Relaxed structures: Nb3Mo3PtAl

In Nb3Mo3PtAl, every Pt atom was replaced by Ni, Cu or Rh. Each began in the structure of Nb3Mo3PtAl, and the atoms and the lattice relaxed within its symmetry.

Nb3Mo3PtAl (Pmm2), relaxed in LDA (VASP):
{"group": "Pmm2", "cell": {"a": 5.008, "b": 5.025, "c": 4.99}, "sites": [["Al", "1a", 0, 0, 0.9984], ["Mo", "1b", 0, 0.5, 0.7553], ["Mo", "2e", 0.2489, 0, 0.5019], ["Nb", "1b", 0, 0.5, 0.2539], ["Nb", "2h", 0.5, 0.2492, 0.9951], ["Pt", "1d", 0.5, 0.5, 0.4984]]}

Nb3Mo3PtAl (Pmm2), relaxed in r2SCAN+rVV10 (VASP):
{"group": "Pmm2", "cell": {"a": 5.064, "b": 5.101, "c": 5.055}, "sites": [["Al", "1a", 0, 0, 0.9981], ["Mo", "1b", 0, 0.5, 0.7561], ["Mo", "2e", 0.2487, 0, 0.5023], ["Nb", "1b", 0, 0.5, 0.2537], ["Nb", "2h", 0.5, 0.2492, 0.9947], ["Pt", "1d", 0.5, 0.5, 0.4981]]}

Nb3Mo3PtAl (Pmm2), relaxed in vdW-DF-C09 (SIESTA):
{"group": "Pmm2", "cell": {"a": 5.045, "b": 5.065, "c": 5.03}, "sites": [["Al", "1a", 0, 0, 0.9987], ["Mo", "1b", 0, 0.5, 0.7559], ["Mo", "2e", 0.2486, 0, 0.5019], ["Nb", "1b", 0, 0.5, 0.2539], ["Nb", "2h", 0.5, 0.249, 0.9948], ["Pt", "1d", 0.5, 0.5, 0.4981]]}

Nb3Mo3NiAl (Pmm2), relaxed in vdW-DF-C09 (SIESTA):
{"group": "Pmm2", "cell": {"a": 4.984, "b": 5.011, "c": 4.975}, "sites": [["Al", "1a", 0, 0, 0.9992], ["Mo", "1b", 0, 0.5, 0.7526], ["Mo", "2e", 0.2516, 0, 0.5023], ["Nb", "1b", 0, 0.5, 0.2568], ["Nb", "2h", 0.5, 0.2518, 0.9939], ["Ni", "1d", 0.5, 0.5, 0.499]]}

Nb3Mo3CuAl (Pmm2), relaxed in vdW-DF-C09 (SIESTA):
{"group": "Pmm2", "cell": {"a": 4.998, "b": 5.025, "c": 4.994}, "sites": [["Al", "1a", 0, 0, 0.9993], ["Cu", "1d", 0.5, 0.5, 0.4992], ["Mo", "1b", 0, 0.5, 0.754], ["Mo", "2e", 0.2477, 0, 0.5027], ["Nb", "1b", 0, 0.5, 0.254], ["Nb", "2h", 0.5, 0.2492, 0.9941]]}

Nb3Mo3RhAl (Pmm2), relaxed in r2SCAN+rVV10 (VASP):
{"group": "Pmm2", "cell": {"a": 5.053, "b": 5.1, "c": 5.027}, "sites": [["Al", "1a", 0, 0, 0.9982], ["Mo", "1b", 0, 0.5, 0.7562], ["Mo", "2e", 0.2492, 0, 0.5026], ["Nb", "1b", 0, 0.5, 0.2551], ["Nb", "2h", 0.5, 0.2507, 0.9947], ["Rh", "1d", 0.5, 0.5, 0.4961]]}

Nb3Mo3RhAl (Pmm2), relaxed in vdW-DF-C09 (SIESTA):
{"group": "Pmm2", "cell": {"a": 5.034, "b": 5.059, "c": 5.007}, "sites": [["Al", "1a", 0, 0, 0.9985], ["Mo", "1b", 0, 0.5, 0.7555], ["Mo", "2e", 0.2499, 0, 0.5017], ["Nb", "1b", 0, 0.5, 0.2557], ["Nb", "2h", 0.5, 0.2508, 0.9949], ["Rh", "1d", 0.5, 0.5, 0.4971]]}
